Relaxed structures from a DFT study of C on Nb's site in Nb2O5 (C2/c)

They can include metastable forms and reference structures, such as a clean host or a free molecule. Learned potentials proposed many of the starting structures, and made any amorphous part.

A periodic cell (CNb19O50, charge -1), relaxed in r2SCAN:
70
Lattice="6.3972 -7.3394 0.0298 -7.8231 -2.4465 5.3619 -4.9713 -7.3394 -5.4214" pbc="T T T"
O 1.31 -14.037 -4.319
Nb -0.615 -13.478 -4.08
Nb -3.523 -11.051 -4.054
O -1.664 -15.017 -3.379
O -1.727 -10.149 -3.402
O 2.095 -11.848 -2.9
O -4.217 -9.527 -2.904
O -0.667 -12.513 -2.544
O -7.078 -10.084 -2.504
O -0.741 -7.644 -2.531
O -3.257 -11.945 -2.012
O 3.203 -9.395 -1.965
O -3.243 -7 -1.831
Nb 2.162 -11.024 -1.387
Nb -7.826 -8.541 -1.374
Nb -4.234 -8.513 -1.37
O -6.053 -7.809 -1.385
Nb -1.514 -6.077 -1.44
Nb -4.248 -13.449 -1.296
O -6.043 -12.714 -1.336
Nb -1.401 -10.971 -1.338
O 0.342 -10.244 -1.304
Nb 2.124 -6.062 -1.314
O 0.357 -5.403 -1.273
O -2.486 -14.366 -0.661
O -8.881 -11.806 -0.665
O -2.459 -9.453 -0.675
O 3.989 -6.954 -0.66
O -2.425 -4.506 -0.666
O -4.999 -10.084 -0.199
O 1.476 -7.617 -0.155
O -4.952 -5.199 -0.209
O 1.447 -2.711 -0.17
O -5.17 -15.119 -0.142
O -7.857 -14.322 0.159
O -1.406 -11.983 0.162
O -7.911 -9.527 0.183
O -1.407 -7.055 0.197
O -1.372 -2.133 0.235
C -11.738 -8.863 0.431
O -10.844 -9.806 0.482
O -3.955 -12.629 0.694
O -3.96 -7.732 0.714
O 2.518 -5.265 0.743
O -3.899 -2.783 0.753
Nb -8.402 -11.117 1.33
Nb -2.074 -8.526 1.32
O -6.737 -6.906 1.32
Nb -4.977 -6.182 1.323
O -6.696 -11.799 1.414
Nb -4.855 -10.998 1.361
O -0.321 -9.328 1.35
Nb 1.469 -8.608 1.377
Nb -8.557 -6.204 1.355
O -0.334 -4.434 1.36
Nb -2.125 -3.708 1.355
O -3.154 -10.128 1.97
O -3.158 -5.239 2.015
O -9.422 -7.673 2.085
O -5.697 -9.509 2.513
O -5.689 -4.617 2.473
O 0.716 -7.112 2.6
O -2.144 -7.591 2.895
O -8.513 -5.15 2.854
O -4.668 -6.952 3.389
O -4.632 -2.104 3.361
O -1.099 -10.25 3.89
Nb -2.877 -6.035 4.028
Nb -5.727 -3.621 3.993
Nb -2.882 -10.996 4.052

A periodic cell (CNb19O50, charge +1), relaxed in r2SCAN:
70
Lattice="6.3972 -7.3394 0.0298 -7.8231 -2.4465 5.3619 -4.9713 -7.3394 -5.4214" pbc="T T T"
O 1.328 -13.991 -4.295
Nb -0.619 -13.475 -4.097
Nb -3.499 -11.033 -4.057
O -1.684 -15.03 -3.402
O -1.717 -10.136 -3.37
O -4.216 -9.535 -2.889
O -3.473 -4.538 -2.883
O -0.795 -7.508 -2.643
O -0.649 -12.546 -2.543
O -7.099 -10.071 -2.522
O -3.204 -11.962 -1.993
O 3.173 -9.366 -1.916
O -3.235 -7.019 -1.786
O -6.053 -12.703 -1.353
Nb -1.429 -10.989 -1.359
O 0.424 -10.406 -1.434
Nb -7.828 -8.526 -1.405
Nb -4.25 -8.523 -1.361
O -6.058 -7.801 -1.388
O 0.316 -5.377 -1.378
Nb -4.268 -13.466 -1.309
Nb -1.502 -6.171 -1.307
Nb 2.099 -6.036 -1.322
Nb 2.251 -10.979 -1.238
O -8.899 -11.799 -0.663
O -2.416 -9.469 -0.678
O 3.977 -6.949 -0.661
O -2.53 -14.39 -0.625
O -2.383 -4.545 -0.577
O -5.197 -15.095 -0.176
O -4.995 -10.079 -0.189
O 1.441 -7.603 -0.169
O -4.931 -5.244 -0.241
O 1.441 -2.7 -0.17
O -7.902 -9.532 0.142
O -7.866 -14.308 0.165
O -1.438 -11.977 0.204
O -1.375 -2.149 0.25
O -1.375 -7.081 0.269
O -10.845 -9.779 0.442
C -11.742 -8.844 0.409
O -3.912 -2.829 0.605
O -3.973 -12.599 0.674
O -3.944 -7.75 0.745
O 2.509 -5.258 0.726
Nb -8.425 -11.097 1.284
O -0.313 -9.335 1.316
O -6.807 -6.92 1.314
Nb -4.993 -6.205 1.32
Nb -8.553 -6.106 1.32
O -6.728 -11.808 1.433
Nb -4.906 -11 1.365
Nb -2.108 -8.609 1.394
Nb 1.46 -8.587 1.362
O -0.3 -4.466 1.397
Nb -2.066 -3.753 1.376
O -3.164 -10.167 1.994
O -3.183 -5.246 2.015
O -9.972 -7.418 2.211
O -5.708 -4.639 2.446
O -5.695 -9.497 2.513
O 0.71 -7.11 2.57
O -2.146 -7.618 2.921
O -8.525 -5.155 2.855
O -4.637 -2.125 3.303
O -4.679 -6.951 3.378
O -1.11 -10.247 3.871
Nb -2.884 -6.033 4.023
Nb -5.734 -3.62 3.958
Nb -2.886 -10.977 4.091

A periodic cell (CNb19O50, charge +3, atomic moments summing to 1.7 μB), relaxed in r2SCAN:
70
Lattice="6.3972 -7.3394 0.0298 -7.8231 -2.4465 5.3619 -4.9713 -7.3394 -5.4214" pbc="T T T"
Nb -3.521 -10.977 -4.169
Nb -0.748 -13.443 -4.082
O -5.216 -6.657 -3.611
O -1.742 -10.105 -3.482
O -1.704 -15.011 -3.391
O -4.266 -9.447 -3.008
O 2.09 -12.116 -2.778
C -4.383 -6.065 -2.829
O -0.776 -12.441 -2.566
O -0.882 -7.605 -2.588
O -7.101 -10.05 -2.55
O -3.241 -11.766 -2.12
O -3.589 -6.785 -2.079
O 3.206 -9.455 -2.039
Nb -1.341 -5.984 -1.464
Nb -4.14 -13.222 -1.403
Nb -1.365 -10.891 -1.394
O 0.418 -10.188 -1.386
Nb -7.844 -8.536 -1.416
Nb 2.212 -6.092 -1.383
O -6.004 -12.777 -1.329
Nb -4.346 -8.713 -1.35
O -6.081 -7.834 -1.294
O 0.416 -5.34 -1.294
Nb 2.199 -10.85 -1.159
O -2.484 -9.374 -0.801
O -2.566 -14.351 -0.704
O -8.879 -11.843 -0.723
O 3.986 -6.969 -0.689
O -2.413 -4.496 -0.688
O -5.034 -10.208 -0.298
O -4.963 -5.18 -0.268
O 1.426 -2.679 -0.294
O 1.453 -7.582 -0.175
O -7.762 -14.431 0.104
O -1.487 -11.916 0.083
O -7.959 -9.537 0.141
O -1.491 -7.052 0.078
O -1.394 -2.134 0.176
O -10.747 -8.749 0.361
O -4.012 -12.682 0.63
O -10.601 -9.937 0.638
O -3.974 -7.755 0.594
O -3.947 -2.784 0.641
O 2.493 -5.214 0.689
Nb -4.951 -6.21 1.241
Nb -8.373 -11.11 1.289
O -0.348 -9.324 1.27
Nb -2.102 -8.521 1.255
O -6.74 -6.891 1.269
Nb -8.527 -6.18 1.3
Nb -2.086 -3.723 1.335
O -6.678 -11.836 1.411
Nb -4.859 -11.051 1.362
Nb 1.387 -8.505 1.39
O -0.313 -4.428 1.374
O -3.173 -10.12 1.919
O -3.171 -5.224 1.973
O -9.442 -7.606 2.075
O -5.756 -4.595 2.276
O -5.716 -9.526 2.447
O 0.693 -7.079 2.596
O -2.135 -7.584 2.819
O -8.492 -5.077 2.779
O -4.651 -6.961 3.322
O -4.657 -2.117 3.312
Nb -5.667 -3.711 3.811
Nb -2.759 -10.962 4.016
O -1.009 -10.2 4.032
Nb -2.84 -6.08 4.001

A periodic cell (CNb19O50, atomic moments summing to 0.9 μB), relaxed in r2SCAN:
70
Lattice="6.3972 -7.3394 0.0298 -7.8231 -2.4465 5.3619 -4.9713 -7.3394 -5.4214" pbc="T T T"
O -5.135 -6.782 -4.254
Nb -0.741 -13.447 -4.068
Nb -3.55 -10.991 -4.064
O -1.682 -15.013 -3.364
O -1.72 -10.141 -3.404
O 2.092 -11.874 -2.908
O -4.224 -9.486 -2.929
O -0.689 -12.5 -2.532
O -7.095 -10.08 -2.501
O -0.73 -7.651 -2.535
O -3.24 -11.872 -2.056
O 3.222 -9.403 -1.983
O -3.237 -6.994 -1.838
Nb -1.487 -6.08 -1.451
Nb 2.195 -11.035 -1.405
Nb -7.823 -8.555 -1.367
Nb -4.23 -8.495 -1.367
O -6.061 -7.811 -1.369
Nb -4.175 -13.343 -1.348
O -6.02 -12.77 -1.305
Nb -1.358 -10.919 -1.328
O 0.381 -10.218 -1.303
Nb 2.13 -6.073 -1.341
O 0.372 -5.391 -1.279
O -2.529 -14.38 -0.666
O -8.884 -11.813 -0.67
O -2.454 -9.432 -0.683
O 3.984 -6.955 -0.663
O -2.412 -4.51 -0.67
O -4.988 -10.096 -0.222
O 1.476 -7.607 -0.152
O -4.943 -5.207 -0.23
O 1.443 -2.662 -0.184
O -5.183 -15.217 -0.029
O -1.414 -11.981 0.136
O -7.838 -14.344 0.161
O -7.944 -9.534 0.191
O -1.402 -7.051 0.197
O -1.376 -2.131 0.234
O -10.852 -9.786 0.582
C -11.834 -8.938 0.565
O -3.95 -12.638 0.667
O -3.954 -7.746 0.704
O 2.493 -5.243 0.743
O -3.903 -2.778 0.752
Nb -8.363 -11.141 1.332
Nb -4.828 -10.99 1.347
O -0.328 -9.342 1.348
Nb -2.068 -8.515 1.316
O -6.735 -6.907 1.299
Nb -4.969 -6.197 1.292
Nb -2.141 -3.704 1.348
O -6.661 -11.818 1.404
Nb 1.451 -8.61 1.37
Nb -8.551 -6.201 1.353
O -0.333 -4.418 1.374
O -3.142 -10.125 1.968
O -3.161 -5.24 2.016
O -9.42 -7.672 2.081
O -5.709 -4.615 2.401
O -5.704 -9.514 2.487
O 0.724 -7.115 2.617
O -8.495 -5.14 2.845
O -2.139 -7.599 2.904
O -4.669 -6.949 3.383
O -4.653 -2.107 3.378
O -1.077 -10.25 3.941
Nb -5.712 -3.658 3.915
Nb -2.874 -6.056 4.024
Nb -2.877 -10.995 4.051

A periodic cell (CNb19O50, charge +2, atomic moments summing to 0.8 μB), relaxed in r2SCAN:
70
Lattice="6.3972 -7.3394 0.0298 -7.8231 -2.4465 5.3619 -4.9713 -7.3394 -5.4214" pbc="T T T"
Nb -3.509 -10.96 -4.182
Nb -0.726 -13.432 -4.081
O -5.178 -6.655 -3.648
O -1.746 -10.103 -3.473
O -1.694 -14.991 -3.41
O -4.267 -9.45 -2.98
C -4.342 -6.063 -2.874
O 2.108 -12.115 -2.792
O -0.758 -12.435 -2.56
O -7.069 -10.034 -2.553
O -0.83 -7.604 -2.533
O -3.239 -11.768 -2.107
O 3.165 -9.458 -2.054
O -3.559 -6.779 -2.102
Nb -4.137 -13.236 -1.41
Nb -1.383 -10.891 -1.384
O 0.41 -10.187 -1.39
Nb -7.829 -8.532 -1.427
Nb 2.21 -6.09 -1.373
Nb -1.335 -5.974 -1.436
O -5.988 -12.779 -1.314
Nb -4.34 -8.668 -1.344
O -6.075 -7.792 -1.322
O 0.42 -5.32 -1.268
Nb 2.173 -10.871 -1.152
O -2.492 -9.367 -0.796
O -2.572 -14.354 -0.706
O -8.829 -11.86 -0.727
O 3.969 -6.97 -0.684
O -2.411 -4.484 -0.686
O -5.049 -10.169 -0.3
O 1.394 -2.703 -0.313
O 1.45 -7.58 -0.187
O -4.974 -5.156 -0.236
O -7.747 -14.439 0.109
O -1.477 -11.913 0.09
O -7.905 -9.508 0.139
O -1.502 -7.045 0.088
O -10.814 -9.067 0.176
O -1.395 -2.132 0.175
O -4.015 -12.674 0.629
O -10.432 -10.263 0.579
O -3.987 -7.707 0.622
O -3.942 -2.779 0.631
O 2.504 -5.206 0.693
Nb -8.433 -11.056 1.302
Nb -4.912 -11.053 1.336
O -0.359 -9.301 1.261
Nb -2.146 -8.515 1.28
O -6.745 -6.861 1.286
Nb -8.568 -6.208 1.294
Nb -4.985 -6.143 1.32
Nb -2.074 -3.723 1.34
O -6.714 -11.806 1.382
Nb 1.378 -8.513 1.38
O -0.305 -4.423 1.386
O -3.211 -10.117 1.904
O -3.128 -5.224 1.982
O -9.423 -7.645 2.077
O -5.666 -4.587 2.449
O -5.72 -9.514 2.451
O 0.698 -7.069 2.573
O -2.123 -7.585 2.829
O -8.537 -5.102 2.766
O -4.628 -6.974 3.337
O -4.599 -2.09 3.253
O -1.121 -10.197 3.92
Nb -2.841 -10.994 3.996
Nb -2.846 -6.046 4.026
Nb -5.724 -3.537 3.952

A periodic cell (CNb19O50, charge -1), relaxed in r2SCAN:
70
Lattice="6.3972 -7.3394 0.0298 -7.8231 -2.4465 5.3619 -4.9713 -7.3394 -5.4214" pbc="T T T"
C 2.08 -12.693 -4.138
O 1.279 -13.741 -4.022
Nb -0.74 -13.471 -4.029
Nb -3.533 -10.995 -4.039
O -1.686 -15.035 -3.393
O -1.718 -10.165 -3.378
O 2.175 -11.926 -3.074
O -4.216 -9.484 -2.9
O -0.733 -12.515 -2.482
O -7.092 -10.049 -2.548
O -0.67 -7.652 -2.452
O -3.237 -11.897 -1.967
O 3.174 -9.457 -1.97
O -3.199 -6.976 -1.825
O 0.432 -10.29 -1.386
Nb -7.784 -8.535 -1.357
Nb -4.226 -8.454 -1.354
O -6.031 -7.749 -1.423
Nb -1.429 -6.109 -1.364
Nb -4.198 -13.407 -1.263
O -5.986 -12.726 -1.306
Nb -1.412 -10.954 -1.309
Nb 2.194 -10.989 -1.312
Nb 2.164 -6.058 -1.3
O 0.401 -5.369 -1.256
O -8.771 -11.871 -0.791
O -2.434 -9.427 -0.684
O -2.412 -4.505 -0.691
O -2.481 -14.364 -0.619
O 3.985 -6.963 -0.631
O -4.963 -10.028 -0.189
O -4.918 -5.19 -0.24
O 1.433 -2.776 -0.201
O 1.456 -7.601 -0.11
O -5.141 -14.909 0.152
O -7.887 -14.334 0.184
O -1.36 -11.931 0.195
O -7.733 -9.481 0.181
O -1.388 -7.036 0.246
O -1.406 -2.125 0.207
O -10.208 -10.283 0.544
O -3.958 -2.822 0.614
O -3.897 -12.557 0.723
O -3.944 -7.69 0.736
O 2.481 -5.258 0.774
O -6.746 -11.757 1.282
Nb -8.595 -11.01 1.322
Nb -4.995 -11.017 1.337
O -0.352 -9.329 1.328
O -6.72 -6.869 1.313
Nb -2.108 -3.708 1.334
Nb 1.41 -8.618 1.396
Nb -2.164 -8.549 1.362
Nb -8.551 -6.193 1.384
Nb -4.992 -6.081 1.387
O -0.336 -4.426 1.393
O -3.167 -10.119 2.036
O -3.092 -5.251 1.99
O -9.379 -7.651 2.126
O -5.693 -9.529 2.545
O -5.602 -4.609 2.545
O 0.734 -7.123 2.652
O -2.084 -7.636 2.929
O -8.473 -5.105 2.876
O -4.626 -6.989 3.377
O -4.61 -2.074 3.361
Nb -2.811 -10.95 4.031
Nb -2.828 -6.055 4.044
O -1.052 -10.193 4.082
Nb -5.658 -3.541 4.152

A periodic cell (CNb47O120, charge -1), relaxed in r2SCAN:
168
Lattice="-12.7944 0 -0.0595 -3.5454 7.3394 -10.813 -3.5454 -7.3394 -10.813" pbc="T T T"
O -10.199 -0.367 -19.651
O -12.751 0.278 -19.121
O -15.601 -0.332 -18.729
O -11.754 -2.084 -18.267
O -18.137 0.337 -18.134
Nb -16.379 1.201 -17.676
Nb -9.949 -1.174 -17.589
Nb -6.372 -1.153 -17.613
O -8.171 -0.441 -17.636
Nb -12.789 1.282 -17.583
O -14.552 1.957 -17.552
O -17.376 -2.099 -16.963
O -17.369 2.802 -16.98
O -10.969 0.361 -16.932
O -7.083 2.123 -16.472
O -7.109 -2.723 -16.428
O -13.489 -0.294 -16.432
O -9.942 -2.161 -16.054
O -16.336 0.28 -16.048
O -9.932 2.733 -16.047
O -12.464 -2.807 -15.55
O -6.101 -0.384 -15.506
O -12.455 2.099 -15.545
Nb -17.046 3.6 -14.953
O -8.878 -4.428 -14.884
Nb -10.659 -3.709 -14.881
Nb -7.086 -3.691 -14.896
O -15.283 -2.017 -14.904
Nb -13.502 -1.273 -14.902
Nb -17.048 -1.232 -14.941
O -8.89 0.46 -14.911
Nb -10.7 1.171 -14.887
Nb -7.107 1.169 -14.896
O -15.267 2.899 -14.904
Nb -13.499 3.687 -14.86
O -5.294 -2.805 -14.219
O -11.701 -0.378 -14.229
O -5.292 2.078 -14.231
O -11.633 4.517 -14.246
O -7.82 -2.161 -13.716
O -14.208 0.256 -13.727
O -7.803 2.726 -13.736
O -14.14 5.15 -13.693
O -14.231 -4.688 -13.607
O -17.066 -5.175 -13.389
O -17.064 -0.292 -13.372
O -10.632 2.139 -13.35
O -17.078 4.602 -13.422
O -10.661 -2.723 -13.346
O -13.148 2.779 -12.86
O -6.782 5.25 -12.862
O -6.797 -4.536 -12.837
O -13.214 -2.137 -12.833
O -6.792 0.377 -12.843
Nb -11.364 -6.086 -12.162
Nb -7.806 -6.092 -12.194
O -9.583 -5.339 -12.185
Nb -5.002 -3.598 -12.197
O -15.982 -2.948 -12.161
Nb -11.366 -1.191 -12.17
Nb -7.804 -1.171 -12.186
O -9.588 -0.445 -12.176
Nb -14.188 1.268 -12.205
Nb -4.974 1.264 -12.175
O -15.982 1.984 -12.227
Nb -11.348 3.694 -12.18
Nb -7.791 3.705 -12.191
O -9.563 4.435 -12.202
Nb -4.976 6.147 -12.191
Nb -14.181 -3.635 -12.11
Nb -14.205 6.209 -12.115
O -12.346 5.204 -11.588
O -12.447 -4.579 -11.459
O -5.994 -2.041 -11.526
O -12.409 0.343 -11.526
O -5.992 2.815 -11.521
O -14.931 -0.285 -11.053
O -14.935 4.56 -11.09
O -8.502 -2.721 -11.017
O -8.521 2.165 -11.019
O -8.503 7.072 -11.018
O -15.108 -5.147 -10.714
O -11.332 -2.17 -10.663
O -11.299 -7.051 -10.636
O -5.064 -4.543 -10.645
O -4.973 0.299 -10.628
O -11.349 2.701 -10.642
O -4.96 5.193 -10.633
O -13.787 6.825 -10.269
O -13.89 2.074 -10.162
O -7.485 -5.263 -10.111
O -13.864 -2.787 -10.122
O -7.496 -0.353 -10.13
O -7.496 4.536 -10.146
C -15.713 -5.379 -9.65
O -10.314 5.35 -9.555
O -3.721 -6.414 -9.479
Nb -5.741 -6.137 -9.48
O -10.273 -4.426 -9.472
Nb -8.521 -3.69 -9.471
O -3.904 -1.98 -9.456
Nb -5.691 -1.253 -9.467
Nb -14.915 -1.239 -9.507
O -10.3 0.45 -9.473
Nb -12.088 1.188 -9.487
Nb -8.52 1.187 -9.48
O -3.919 2.903 -9.463
Nb -14.927 3.635 -9.525
Nb -5.702 3.641 -9.474
Nb -12.192 6.106 -9.514
Nb -8.583 6.058 -9.486
Nb -12.104 -3.751 -9.436
O -6.702 -2.792 -8.809
O -13.121 -0.355 -8.826
O -6.717 2.093 -8.812
O -13.103 4.489 -8.839
O -12.942 -5.22 -8.718
O -2.825 -4.609 -8.529
O -9.226 -2.146 -8.316
O -2.844 0.279 -8.291
O -9.242 2.72 -8.305
O -2.817 5.187 -8.343
O -5.723 -5.17 -7.94
O -12.05 -2.67 -7.939
O -5.68 -0.27 -7.93
O -12.076 2.152 -7.943
O -5.685 4.609 -7.931
O -14.611 -2.127 -7.465
O -14.608 2.805 -7.468
O -8.201 -4.506 -7.424
O -8.203 0.37 -7.426
Nb -2.794 -3.673 -6.773
Nb -6.414 -3.625 -6.758
O -4.566 -2.973 -6.818
Nb -12.773 -1.179 -6.802
Nb -9.226 -1.169 -6.772
O -11.003 -0.422 -6.76
Nb -6.401 1.274 -6.764
Nb -2.826 1.276 -6.756
O -4.615 1.998 -6.761
Nb -12.804 3.723 -6.809
Nb -9.229 3.716 -6.777
O -11.012 4.437 -6.788
O -13.835 0.354 -6.157
O -7.41 -2.068 -6.115
O -7.427 2.814 -6.113
O -9.936 -2.703 -5.614
O -3.564 -0.283 -5.609
O -9.949 2.196 -5.574
O -12.802 -2.164 -5.261
O -12.799 2.716 -5.276
O -6.396 0.291 -5.231
O -2.551 -2.843 -4.817
O -8.912 -0.35 -4.725
O -2.529 2.083 -4.723
O -5.323 -1.987 -4.101
Nb -7.114 -1.258 -4.058
Nb -3.537 -1.276 -4.088
O -11.727 0.456 -4.094
Nb -13.513 1.189 -4.114
Nb -9.944 1.185 -4.053
O -1.746 -0.372 -3.421
O -8.144 2.104 -3.402
O -4.268 0.269 -2.918
O -7.093 -0.274 -2.523
O -9.604 0.355 -2.037
O -12.451 -0.46 -1.437
O -2.426 0.367 -0.712

A periodic cell (CNb47O120, charge +1), relaxed in r2SCAN:
168
Lattice="-12.7944 0 -0.0595 -3.5454 7.3394 -10.813 -3.5454 -7.3394 -10.813" pbc="T T T"
O -17.921 -0.003 -21.173
O -7.177 0.669 -20.527
O -10.185 -0.362 -19.671
O -12.757 0.281 -19.142
O -15.682 -0.176 -18.902
O -11.72 -2.074 -18.25
O -18.135 0.334 -18.075
O -14.577 1.955 -17.663
Nb -9.93 -1.175 -17.57
Nb -6.374 -1.166 -17.588
O -8.159 -0.426 -17.627
Nb -16.402 1.17 -17.584
Nb -12.804 1.265 -17.601
O -17.367 -2.091 -16.942
O -10.967 0.347 -16.922
O -17.29 2.8 -16.869
O -7.04 2.126 -16.466
O -7.111 -2.721 -16.411
O -13.496 -0.283 -16.432
O -9.917 2.707 -16.077
O -9.919 -2.163 -16.035
O -16.28 0.263 -16.009
O -12.459 -2.798 -15.554
O -12.449 2.079 -15.574
O -6.078 -0.388 -15.479
O -8.888 -4.442 -14.871
Nb -10.664 -3.701 -14.888
Nb -7.104 -3.704 -14.886
O -15.28 -2.016 -14.896
Nb -17.064 -1.271 -14.898
Nb -13.508 -1.276 -14.898
O -8.874 0.46 -14.887
Nb -10.659 1.172 -14.89
Nb -7.077 1.181 -14.899
O -15.23 2.874 -14.89
Nb -17.001 3.587 -14.917
Nb -13.455 3.633 -14.931
O -5.297 -2.823 -14.198
O -11.69 -0.374 -14.212
O -5.286 2.076 -14.21
O -11.686 4.548 -14.246
O -14.217 5.176 -13.798
O -14.218 -4.666 -13.692
O -7.817 -2.168 -13.706
O -14.198 0.265 -13.725
O -7.81 2.732 -13.743
O -17.071 -5.172 -13.379
O -17.067 -0.3 -13.354
O -10.667 2.187 -13.37
O -17.078 4.584 -13.389
O -10.668 -2.734 -13.337
O -13.178 2.829 -12.869
O -6.793 5.247 -12.869
O -6.797 -4.532 -12.83
O -13.211 -2.158 -12.842
O -6.8 0.368 -12.826
Nb -14.252 6.166 -12.274
Nb -11.396 -6.077 -12.217
Nb -7.794 -6.077 -12.196
O -9.605 -5.379 -12.154
Nb -14.207 -3.688 -12.154
Nb -4.984 -3.593 -12.191
O -15.986 -2.925 -12.192
Nb -11.394 -1.17 -12.211
Nb -7.808 -1.178 -12.176
O -9.615 -0.472 -12.171
Nb -14.21 1.287 -12.211
Nb -4.991 1.262 -12.158
O -15.997 1.995 -12.231
Nb -11.393 3.735 -12.208
Nb -7.817 3.695 -12.197
O -9.602 4.443 -12.199
Nb -5.016 6.12 -12.2
O -12.452 -4.587 -11.464
O -6.006 -2.061 -11.519
O -12.4 0.367 -11.55
O -6.004 2.817 -11.522
O -12.435 5.308 -11.492
O -14.917 4.661 -11.073
O -15.127 -5.32 -11.003
O -8.517 -2.753 -11.013
O -14.921 -0.25 -11.04
O -8.522 2.172 -11.032
O -8.514 7.052 -11.029
O -11.463 -7.089 -10.684
O -11.366 2.756 -10.676
O -5.006 -4.557 -10.634
O -11.401 -2.15 -10.635
O -4.985 0.286 -10.617
O -4.959 5.194 -10.63
C -15.273 -6.413 -10.392
O -13.91 -2.793 -10.172
O -13.881 2.123 -10.182
O -7.477 4.537 -10.152
O -7.443 -5.287 -10.124
O -7.506 -0.367 -10.134
Nb -5.569 -6.137 -9.538
O -10.342 -4.443 -9.481
Nb -8.51 -3.755 -9.493
Nb -12.084 -3.615 -9.494
O -3.892 -1.977 -9.46
Nb -5.688 -1.273 -9.465
Nb -14.911 -1.228 -9.504
O -10.304 0.484 -9.501
Nb -12.094 1.209 -9.498
Nb -8.514 1.186 -9.49
O -3.884 2.92 -9.482
Nb -5.675 3.631 -9.472
Nb -14.907 3.682 -9.525
Nb -11.951 6.021 -9.525
Nb -8.399 6.118 -9.474
O -10.237 5.332 -9.415
O -13.094 4.58 -8.864
O -6.702 -2.835 -8.835
O -13.102 -0.331 -8.842
O -6.704 2.09 -8.824
O -13.494 -4.95 -8.623
O -14.829 -4.543 -8.362
O -9.208 -2.193 -8.339
O -2.839 0.315 -8.302
O -9.223 2.735 -8.323
O -2.82 5.198 -8.33
O -5.609 -5.222 -7.981
O -12.046 -2.654 -7.957
O -12.072 2.196 -7.969
O -5.686 -0.287 -7.932
O -5.673 4.613 -7.937
O -8.163 -4.559 -7.451
O -8.196 0.365 -7.457
O -14.592 2.839 -7.487
O -14.583 -2.009 -7.429
O -4.523 -3.056 -6.918
Nb -6.383 -3.655 -6.799
Nb -9.204 -1.189 -6.815
Nb -12.779 -1.137 -6.765
O -10.976 -0.441 -6.803
Nb -6.401 1.277 -6.783
Nb -2.823 1.308 -6.773
O -4.616 2.007 -6.773
Nb -12.795 3.73 -6.788
Nb -9.222 3.732 -6.799
O -11.009 4.466 -6.801
Nb -2.702 -3.613 -6.702
O -13.819 0.401 -6.155
O -7.377 -2.102 -6.146
O -7.423 2.814 -6.118
O -9.921 -2.74 -5.662
O -3.557 -0.275 -5.631
O -9.941 2.201 -5.625
O -12.789 2.74 -5.26
O -12.772 -2.151 -5.249
O -6.39 0.29 -5.246
O -2.5 -2.826 -4.803
O -8.901 -0.361 -4.773
O -2.525 2.093 -4.724
O -11.728 0.468 -4.15
O -5.319 -1.998 -4.122
Nb -7.1 -1.251 -4.095
Nb -3.54 -1.246 -4.101
Nb -13.518 1.193 -4.105
Nb -9.942 1.177 -4.117
O -1.76 -0.366 -3.443
O -8.146 2.09 -3.407
O -4.267 0.274 -2.922
O -7.092 -0.283 -2.549
O -9.623 0.336 -2.106
O -12.494 -0.476 -1.59
O -2.445 0.366 -0.727
